Relaxed structures: Mg4TeSe3

Films of Mg4TeSe3 with (11-20) faces were cut to different thicknesses. Each has the bulk's composition, and bare surfaces. Indices refer to the conventional cell of the ordered crystal (R3m). The in-plane lattice was held at the bulk's, and all atoms relaxed.

The (11-20) surface of Mg4TeSe3 (R3m), 4.3 Å film, relaxed in PBE (VASP):
16
Lattice="14.3742 0.0002 0 -1.301 7.3759 0 0 0 15.1631" pbc="T T F"
Te 0.78 1.675 6.072
Se 11.182 3.578 6.431
Se 7.305 5.299 6.441
Se 3.432 7.028 6.404
Mg 3.237 1.471 7.305
Mg 13.537 3.509 7.329
Mg 9.656 5.368 7.34
Mg 5.783 7.108 7.307
Mg 10.306 1.68 7.823
Mg 12.886 7.197 7.835
Mg 6.433 3.42 7.856
Mg 2.586 5.159 7.858
Se 7.956 1.611 8.722
Se 10.531 7.266 8.732
Se 4.082 3.34 8.759
Te 0.129 5.363 9.091

The (11-20) surface of Mg4TeSe3 (R3m), 6.5 Å film, relaxed in PBE (VASP):
24
Lattice="14.3742 0.0002 0 -1.301 7.3759 0 0 0 17.3263" pbc="T T F"
Te 0.661 1.326 6.148
Se 11.001 3.27 6.434
Se 3.401 6.959 6.444
Se 7.21 5.127 6.461
Mg 13.482 3.477 6.773
Mg 3.291 1.625 6.896
Mg 9.672 5.353 6.929
Mg 5.856 7.2 6.922
Mg -0.028 0.234 8.663
Se 7.913 1.556 8.663
Mg 10.487 2.035 8.663
Se 4.048 3.344 8.663
Mg 6.632 3.865 8.663
Te 0.107 5.213 8.663
Mg 2.888 5.717 8.663
Se 10.464 7.093 8.663
Mg 3.291 1.625 10.43
Mg 9.672 5.353 10.397
Mg 5.856 7.2 10.404
Mg 13.482 3.477 10.553
Se 11.001 3.27 10.892
Se 7.21 5.127 10.865
Se 3.401 6.959 10.882
Te 0.661 1.326 11.178

The (11-20) surface of Mg4TeSe3 (R3m), 8.7 Å film, relaxed in PBE (VASP):
32
Lattice="14.3742 0.0002 0 -1.301 7.3759 0 0 0 19.4894" pbc="T T F"
Te 0.676 1.346 6.017
Se 10.996 3.267 6.431
Se 7.2 5.125 6.439
Se 3.41 6.968 6.453
Mg 13.473 3.41 6.857
Mg 3.231 1.552 7.043
Mg 9.628 5.291 7.068
Mg 5.838 7.144 7.093
Mg 14.285 0.137 8.404
Mg 6.609 3.788 8.539
Mg 10.468 1.981 8.579
Mg 2.847 5.635 8.553
Se 4.047 3.307 8.729
Te 0.075 5.169 8.726
Se 10.435 7.061 8.728
Se 7.903 1.516 8.793
Se 7.253 5.204 10.697
Te 0.726 1.481 10.764
Se 11.085 3.373 10.761
Se 3.397 6.995 10.76
Mg 3.498 1.947 10.936
Mg 9.818 5.669 10.911
Mg 7.26 0.1 10.95
Mg 13.635 3.825 11.086
Mg 10.279 1.603 12.421
Mg 6.488 3.456 12.396
Mg 2.58 5.24 12.447
Mg 12.823 7.098 12.632
Se 4.06 3.28 13.036
Se 7.851 1.437 13.051
Se 10.345 6.955 13.058
Te 0.025 5.034 13.473

The (11-20) surface of Mg4TeSe3 (R3m), 10.8 Å film, relaxed in PBE (VASP):
40
Lattice="14.3742 0.0002 0 -1.301 7.3759 0 0 0 21.6526" pbc="T T F"
Te 0.666 1.291 6.011
Se 10.959 3.211 6.448
Se 7.179 5.086 6.501
Se 3.388 6.939 6.487
Mg 13.448 3.37 6.745
Mg 3.225 1.549 7.008
Mg 9.62 5.26 7.049
Mg 5.822 7.132 7.058
Mg 14.287 0.124 8.438
Mg 10.458 1.963 8.638
Mg 6.608 3.792 8.645
Te 0.077 5.15 8.562
Mg 2.844 5.634 8.625
Se 7.897 1.511 8.737
Se 4.042 3.305 8.696
Se 10.43 7.043 8.695
Mg 7.281 0.091 10.826
Te 0.701 1.416 10.826
Mg 3.481 1.926 10.826
Se 11.034 3.328 10.826
Mg 13.594 3.779 10.826
Se 7.237 5.16 10.826
Mg 9.818 5.657 10.826
Se 3.413 6.976 10.826
Se 7.897 1.511 12.916
Mg 10.458 1.963 13.014
Se 4.042 3.305 12.956
Mg 6.608 3.792 13.007
Mg 2.844 5.634 13.028
Se 10.43 7.043 12.958
Te 0.077 5.15 13.091
Mg 14.287 0.124 13.215
Mg 3.225 1.549 14.645
Mg 9.62 5.26 14.603
Mg 5.822 7.132 14.595
Mg 13.448 3.37 14.907
Se 10.959 3.211 15.204
Se 7.179 5.086 15.152
Se 3.388 6.939 15.166
Te 0.666 1.291 15.642
